Relaxed structures: ZrTi2V2N5

In ZrTi2V2N5, one N atom in 20 (next to 6 V) was replaced by C, F or S. All runs used one cell of 40 atoms, in which the atoms and the lattice relaxed.

ZrTi2V2N5 (R-3m), relaxed in r2SCAN:
{"group": "R-3m", "cell": {"a": 3.009, "c": 36.83}, "sites": [["N", "3a", 0, 0, 0], ["N", "6c", 0, 0, 0.2058], ["N", "6c", 0, 0, 0.3958], ["Ti", "6c", 0, 0, 0.0952], ["V", "6c", 0, 0, 0.3018], ["Zr", "3b", 0, 0, 0.5]]}

ZrTi2V2N5 (R-3m), relaxed in PBEsol:
{"group": "R-3m", "cell": {"a": 2.988, "c": 36.565}, "sites": [["N", "3a", 0, 0, 0], ["N", "6c", 0, 0, 0.2058], ["N", "6c", 0, 0, 0.3956], ["Ti", "6c", 0, 0, 0.0952], ["V", "6c", 0, 0, 0.3017], ["Zr", "3b", 0, 0, 0.5]]}

C substituting for N (next to 6 V) in ZrTi2V2N5 (R-3m), 1 in 20, relaxed in r2SCAN:
{"group": "R-3m", "cell": {"a": 6.026, "c": 36.857}, "sites": [["C", "3a", 0, 0, 0], ["N", "6c", 0, 0, 0.2056], ["N", "6c", 0, 0, 0.3956], ["N", "9e", 0, 0.5, 0], ["N", "18h", 0.0007, 0.5003, 0.2057], ["N", "18h", 0.0045, 0.5023, 0.3962], ["Ti", "6c", 0, 0, 0.0958], ["Ti", "18h", 0.0001, 0.5, 0.0955], ["V", "6c", 0, 0, 0.3067], ["V", "18h", 0.0171, 0.5085, 0.6991], ["Zr", "3b", 0, 0, 0.5], ["Zr", "9d", 0, 0.5, 0.5]]}

C substituting for N (next to 6 V) in ZrTi2V2N5 (R-3m), 1 in 20, relaxed in PBEsol:
{"group": "R-3m", "cell": {"a": 5.978, "c": 36.636}, "sites": [["C", "3a", 0, 0, 0], ["N", "6c", 0, 0, 0.2057], ["N", "6c", 0, 0, 0.3952], ["N", "9e", 0, 0.5, 0], ["N", "18h", 0.0003, 0.5002, 0.2058], ["N", "18h", 0.0021, 0.5011, 0.396], ["Ti", "6c", 0, 0, 0.0954], ["Ti", "18h", 0.0001, 0.5, 0.9046], ["V", "6c", 0, 0, 0.3032], ["V", "18h", 0.0126, 0.5063, 0.6987], ["Zr", "3b", 0, 0, 0.5], ["Zr", "9d", 0, 0.5, 0.5]]}

F substituting for N (next to 6 V) in ZrTi2V2N5 (R-3m), 1 in 20, spin-polarized, relaxed in r2SCAN (doubtful):
{"group": "R-3m", "cell": {"a": 6.063, "c": 37.077}, "sites": [["F", "3a", 0, 0, 0], ["N", "6c", 0, 0, 0.205], ["N", "6c", 0, 0, 0.3995], ["N", "9e", 0, 0.5, 0], ["N", "18h", 0.0014, 0.5007, 0.795], ["N", "18h", 0.0066, 0.5033, 0.6036], ["Ti", "6c", 0, 0, 0.0947], ["Ti", "18h", 0.0025, 0.5012, 0.9037], ["V", "6c", 0, 0, 0.3003], ["V", "18h", 0.0376, 0.5188, 0.2991], ["Zr", "3b", 0, 0, 0.5], ["Zr", "9d", 0, 0.5, 0.5]]}

F substituting for N (next to 6 V) in ZrTi2V2N5 (R-3m), 1 in 20, spin-polarized, relaxed in PBEsol:
{"group": "R-3m", "cell": {"a": 5.997, "c": 36.819}, "sites": [["F", "3a", 0, 0, 0], ["N", "6c", 0, 0, 0.2054], ["N", "6c", 0, 0, 0.3998], ["N", "9e", 0, 0.5, 0], ["N", "18h", 0.0014, 0.5007, 0.7946], ["N", "18h", 0.0064, 0.5032, 0.6051], ["Ti", "6c", 0, 0, 0.095], ["Ti", "18h", 0.0045, 0.5023, 0.9038], ["V", "6c", 0, 0, 0.2999], ["V", "18h", 0.0435, 0.5217, 0.2997], ["Zr", "3b", 0, 0, 0.5], ["Zr", "9d", 0, 0.5, 0.5]]}

S substituting for N (next to 6 V) in ZrTi2V2N5 (R-3m), 1 in 20, spin-polarized, relaxed in r2SCAN:
{"group": "R-3m", "cell": {"a": 6.076, "c": 37.47}, "sites": [["N", "6c", 0, 0, 0.205], ["N", "6c", 0, 0, 0.4021], ["N", "9e", 0, 0.5, 0], ["N", "18h", 0.0016, 0.5008, 0.7953], ["N", "18h", 0.0019, 0.501, 0.6021], ["S", "3a", 0, 0, 0], ["Ti", "6c", 0, 0, 0.0956], ["Ti", "18h", 0.0024, 0.5012, 0.9027], ["V", "6c", 0, 0, 0.2989], ["V", "18h", 0.0523, 0.5262, 0.2999], ["Zr", "3b", 0, 0, 0.5], ["Zr", "9d", 0, 0.5, 0.5]]}

S substituting for N (next to 6 V) in ZrTi2V2N5 (R-3m), 1 in 20, spin-polarized, relaxed in PBEsol:
{"group": "R-3m", "cell": {"a": 6.025, "c": 37.056}, "sites": [["N", "6c", 0, 0, 0.2052], ["N", "6c", 0, 0, 0.4016], ["N", "9e", 0, 0.5, 0], ["N", "18h", 0.0011, 0.5005, 0.6036], ["N", "18h", 0.002, 0.501, 0.7951], ["S", "3a", 0, 0, 0], ["Ti", "6c", 0, 0, 0.0953], ["Ti", "18h", 0.0034, 0.5017, 0.903], ["V", "6c", 0, 0, 0.2982], ["V", "18h", 0.0512, 0.5256, 0.3], ["Zr", "3b", 0, 0, 0.5], ["Zr", "9d", 0, 0.5, 0.5]]}
